Relaxed structures: K2AgCuF6

One point defect at a time was put into K2AgCuF6: F vacancy; K vacancy. The perfect cell has 30 atoms. Its lattice was held, and the atoms relaxed.

K2AgCuF6 (I4/mmm), relaxed in r2SCAN:
{"group": "I4/mmm", "cell": {"a": 5.883, "c": 8.32}, "sites": [["Ag", "2a", 0, 0, 0], ["Cu", "2b", 0, 0, 0.5], ["F", "4e", 0, 0, 0.2664], ["F", "8h", 0.2348, 0.2348, 0.5], ["K", "4d", 0, 0.5, 0.25]]}

K2AgCuF6 (I4/mmm), relaxed in PBEsol:
{"group": "I4/mmm", "cell": {"a": 5.877, "c": 8.311}, "sites": [["Ag", "2a", 0, 0, 0], ["Cu", "2b", 0, 0, 0.5], ["F", "4e", 0, 0, 0.2646], ["F", "8h", 0.2356, 0.2356, 0.5], ["K", "4d", 0, 0.5, 0.25]]}

K2AgCuF6 (I4/mmm), relaxed in r2SCAN+D3(BJ):
{"group": "I4/mmm", "cell": {"a": 5.86, "c": 8.287}, "sites": [["Ag", "2a", 0, 0, 0], ["Cu", "2b", 0, 0, 0.5], ["F", "4e", 0, 0, 0.2666], ["F", "8h", 0.2353, 0.2353, 0.5], ["K", "4d", 0, 0.5, 0.25]]}

A neutral F vacancy in K2AgCuF6 (I4/mmm), 30-atom cell, relaxed in r2SCAN:
29
Lattice="0 -4.1599 -4.1599 0 -4.1599 4.1599 -12.4796 4.1599 0" pbc="T T T"
F -8.554 0 -2.281
F -4.144 -4.16 -2.207
K -10.434 -2.08 -2.08
K -6.156 -2.08 -2.08
K -2.057 -2.08 -2.08
F -12.366 0 -1.991
F -4.144 -6.367 0
Ag -12.366 -4.16 0
Cu -8.417 -4.16 0
F -6.317 -4.16 0
Ag -4.106 -4.16 0
F -1.863 -4.16 0
F -8.554 -2.281 0
F -12.366 -1.991 0
F -4.144 -1.952 0
Cu -12.418 0 0
F -10.51 0 0
Ag -8.33 0 0
F -6.126 0 0
Cu -4.144 0 0
F -2.203 0 0
F -12.366 1.991 0
F -8.554 2.281 0
F -12.366 0 1.991
K -10.434 -2.08 2.08
K -6.156 -2.08 2.08
K -2.057 -2.08 2.08
F -4.144 -4.16 2.207
F -8.554 0 2.281

A neutral F vacancy in K2AgCuF6 (I4/mmm), 30-atom cell, relaxed in PBEsol:
29
Lattice="0 -4.1557 -4.1557 0 -4.1557 4.1557 -12.4672 4.1557 0" pbc="T T T"
F -8.529 0 -2.268
F -4.151 -4.156 -2.197
K -10.412 -2.078 -2.078
K -6.148 -2.078 -2.078
K -2.063 -2.078 -2.078
F -12.353 0 -1.996
F -4.151 -6.353 0
Ag -12.371 -4.156 0
Cu -8.387 -4.156 0
F -6.291 -4.156 0
Ag -4.106 -4.156 0
F -1.882 -4.156 0
F -8.529 -2.268 0
F -12.353 -1.996 0
F -4.151 -1.958 0
Cu -12.407 0 0
F -10.487 0 0
Ag -8.328 0 0
F -6.14 0 0
Cu -4.153 0 0
F -2.212 0 0
F -12.353 1.996 0
F -8.529 2.268 0
F -12.353 0 1.996
K -10.412 -2.078 2.078
K -6.148 -2.078 2.078
K -2.063 -2.078 2.078
F -4.151 -4.156 2.197
F -8.529 0 2.268

A neutral F vacancy in K2AgCuF6 (I4/mmm), 30-atom cell, relaxed in r2SCAN+D3(BJ):
29
Lattice="0 -4.1435 -4.1435 0 -4.1435 4.1435 -12.4306 4.1435 0" pbc="T T T"
F -8.527 0 -2.268
F -4.125 -4.144 -2.197
K -10.394 -2.072 -2.072
K -6.14 -2.072 -2.072
K -2.044 -2.072 -2.072
F -12.316 0 -1.983
F -4.125 -6.341 0
Ag -12.297 -4.144 0
Cu -8.398 -4.144 0
F -6.301 -4.144 0
Ag -4.093 -4.144 0
F -1.859 -4.144 0
F -8.527 -2.268 0
F -12.316 -1.983 0
F -4.125 -1.946 0
Cu -12.37 0 0
F -10.465 0 0
Ag -8.294 0 0
F -6.101 0 0
Cu -4.121 0 0
F -2.181 0 0
F -12.316 1.983 0
F -8.527 2.268 0
F -12.316 0 1.983
K -10.394 -2.072 2.072
K -6.14 -2.072 2.072
K -2.044 -2.072 2.072
F -4.125 -4.144 2.197
F -8.527 0 2.268

A neutral K vacancy in K2AgCuF6 (I4/mmm), 30-atom cell, relaxed in r2SCAN:
{"group": "I-4m2", "cell": {"a": 5.883, "c": 24.959}, "sites": [["Ag", "2b", 0, 0, 0.5], ["Ag", "4e", 0, 0, 0.1698], ["Cu", "2a", 0, 0, 0], ["Cu", "4e", 0, 0, 0.3329], ["F", "4e", 0, 0, 0.0846], ["F", "4e", 0, 0, 0.2531], ["F", "4e", 0, 0, 0.4153], ["F", "8g", 0.2272, 0.2272, 0], ["F", "16j", 0.2227, 0.234, 0.3358], ["K", "2c", 0, 0.5, 0.25], ["K", "4f", 0, 0.5, 0.0847], ["K", "4f", 0, 0.5, 0.5892]]}

A neutral K vacancy in K2AgCuF6 (I4/mmm), 30-atom cell, relaxed in PBEsol:
{"group": "I-4m2", "cell": {"a": 5.877, "c": 24.934}, "sites": [["Ag", "2b", 0, 0, 0.5], ["Ag", "4e", 0, 0, 0.1692], ["Cu", "2a", 0, 0, 0], ["Cu", "4e", 0, 0, 0.333], ["F", "4e", 0, 0, 0.0805], ["F", "4e", 0, 0, 0.2556], ["F", "4e", 0, 0, 0.4123], ["F", "8g", 0.2339, 0.2339, 0], ["F", "16j", 0.2283, 0.2415, 0.336], ["K", "2c", 0, 0.5, 0.25], ["K", "4f", 0, 0.5, 0.0846], ["K", "4f", 0, 0.5, 0.5895]]}

A neutral K vacancy in K2AgCuF6 (I4/mmm), 30-atom cell, relaxed in r2SCAN+D3(BJ):
{"group": "I-4m2", "cell": {"a": 5.86, "c": 24.861}, "sites": [["Ag", "2b", 0, 0, 0.5], ["Ag", "4e", 0, 0, 0.1696], ["Cu", "2a", 0, 0, 0], ["Cu", "4e", 0, 0, 0.333], ["F", "4e", 0, 0, 0.0839], ["F", "4e", 0, 0, 0.2534], ["F", "4e", 0, 0, 0.4148], ["F", "8g", 0.2284, 0.2284, 0], ["F", "16j", 0.2237, 0.2352, 0.3358], ["K", "2c", 0, 0.5, 0.25], ["K", "4f", 0, 0.5, 0.0845], ["K", "4f", 0, 0.5, 0.5889]]}
